CdHgSeTe (I-4m2)

CdHgSeTe was modelled from CdZnSeTe (Pmm2; itself made from CdTe by substitution) by rearranging the Se and Te atoms into a pattern of space group Imm2, then replacing Zn by Hg.

How was it computed?
Structure relaxed by PBE in the program VASP. Also run on that structure: the hybrid B3LYP (VASP). Relaxed separately: the machine-learned potential MACE-MPA-0.

Computing times, on virtual CPUs of a shared server
Method | k-points | One run
PBE (VASP) | 3×3×3 | not given
TASK (GPAW) | 3×3×3 | 15 min on 8 CPUs
B3LYP (VASP) | 2×2×2 | not given
MACE-MPA-0 | n/a | under 1 s on 1 CPU
One run is the wall time to compute the 16-atom cell from scratch, at fixed geometry with those k-points, plus any analysis of its bands, orbitals and charges, which differs between methods.

Spin-orbit coupling is left out of the properties listed below, though the crystal holds Hg and Te. A review of the runs doubts the band gap from B3LYP (VASP), as the run may have ended in a false, metastable or unconverged electronic or spin state.

What does the calculation predict?
Property | Method and value
Band gap (eV) | PBE gives 0.00, B3LYP gives 0.38
Formation energy (eV/atom) | PBE gives −0.340, MACE-MPA-0 gives −0.367
Volume per atom (Å³) | PBE gives 33.47, MACE-MPA-0 gives 33.78
Bulk modulus (GPa) | MACE-MPA-0 gives 36

It has no band gap in PBE. The force field Stillinger-Weber disagrees on the volume per atom, giving 30.78 Å³.

What is known of its stability?
At 0 K, MACE-MPA-0 finds no imaginary vibration at the zone centre.

Where are the atoms?
The crystal is tetragonal (I-4m2). Its primitive cell in POSCAR format:
CdHgSeTe
1.0
9.1108 0 0
4.5554 4.5554 -6.451
-4.5554 4.5554 6.451
Hg Se Te Cd
4 4 4 4
Direct
0.0072 0.0072 0.0072
0.0072 0.4928 0.4928
0.4928 0.0072 0.0072
0.4928 0.4928 0.4928
0.124 0.124 0.8721
0.124 0.6279 0.376
0.6279 0.124 0.376
0.124 0.124 0.376
0.6237 0.1232 0.8707
0.6237 0.6293 0.3768
0.6293 0.6237 0.8763
0.1232 0.6237 0.8763
0 0 0.5
0.013 0.487 0.013
0.487 0.013 0.487
0.5 0.5 0